Relaxed structures: Ge2SSe3

In Ge2SSe3, every Ge atom was replaced by Si or Sn. Each began in the structure of Ge2SSe3, and the atoms and the lattice relaxed within its symmetry.

Si2SSe3 (C2), relaxed in PBEsol (VASP):
{"group": "C2", "cell": {"a": 8.107, "b": 8.96, "c": 8.109, "beta": 91.06}, "sites": [["S", "4c", 0.2291, 0.1254, 0.0148], ["Se", "4c", 0.0006, 0.3768, 0.2519], ["Se", "4c", 0.0097, 0.8734, 0.7583], ["Se", "4c", 0.2463, 0.6246, 0.5098], ["Si", "2a", 0, 0.0044, 0], ["Si", "2b", 0, 0.4994, 0.5], ["Si", "4c", 0.2441, 0.248, 0.2427]]}

Si2SSe3 (C2), held on the lattice of Ge2SSe3, relaxed in PBEsol (VASP):
{"group": "C2", "cell": {"a": 8.128, "b": 9.458, "c": 8.129, "beta": 91.05}, "sites": [["S", "4c", 0.2258, 0.1256, 0.0189], ["Se", "4c", 0.0028, 0.3751, 0.2559], ["Se", "4c", 0.0145, 0.875, 0.7613], ["Se", "4c", 0.2427, 0.6245, 0.5125], ["Si", "2a", 0, 0.0053, 0], ["Si", "2b", 0, 0.4989, 0.5], ["Si", "4c", 0.2436, 0.2478, 0.2433]]}
